Computed properties of Hf4TiCr (Amm2)

This crystal was built from Ti5W (Cmmm) by replacing 80% of the Ti by Hf in an ordered pattern, then replacing W by Cr.

Structure relaxed by r2SCAN in our DFT code. Also run on that structure: the hybrid HSE06 (our DFT code). Relaxed separately: PBEsol (our DFT code) and the machine-learned potential PET-OMat-S.

Computing times, on virtual CPUs of a shared AMD EPYC server
Method | k-points | One run
r2SCAN (our DFT code) | 9×9×12 | 4 min on 1 CPU
r2SCAN (VASP) | 9×9×12 | not given
PBEsol (our DFT code) | 9×9×12 | 2.4 min on 1 CPU
r2SCAN+rVV10 (VASP) | 9×9×12 | not given
HSE06 (our DFT code) | 7×7×10 | 2.2 min on 8 CPUs
PET-OMat-S | n/a | under 1 s on 1 CPU
One run is the wall time to compute the 6-atom cell from scratch, at fixed geometry with those k-points, plus any analysis of its bands, orbitals and charges, which differs between methods.

The properties listed below are for a state with no moment on Cr. HSE06 tends to make a metal's bands too wide and its moments too large, so a GGA is often nearer to measurement. The density of states is a broadened average over interpolated bands, and can be 20% or more from the value at the Fermi level itself.

The crystal is orthorhombic (Amm2). Its primitive cell in fractional coordinates:
a, b, c = 7.839, 7.839, 3.27 Å; α, β, γ = 90°, 90°, 144.18°
Hf 0.0022 0.9978 0
Hf 0.6371 0.3629 0
Hf 0.3628 0.6372 0
Hf 0.8154 0.1846 0.5
Ti 0.1824 0.8176 0.5
Cr 0.5001 0.4999 0.5

Property | r2SCAN | HSE06 | PBEsol | PET-OMat-S
Formation energy (eV/atom) | 0.164 | n/a | 0.115 | 0.112
Volume per atom (Å³) | 19.60 | n/a | 18.96 | 19.69
Density of states at E_F (states/eV per atom) | 1.16 | 0.82 | 1.28 | n/a

It has no band gap in r2SCAN, and the states at the Fermi level are mainly Hf d and Cr d. It has none in HSE06 either.

At 0 K, PET-OMat-S finds a vibration that is very soft or unstable. In r2SCAN it is unstable against its elements.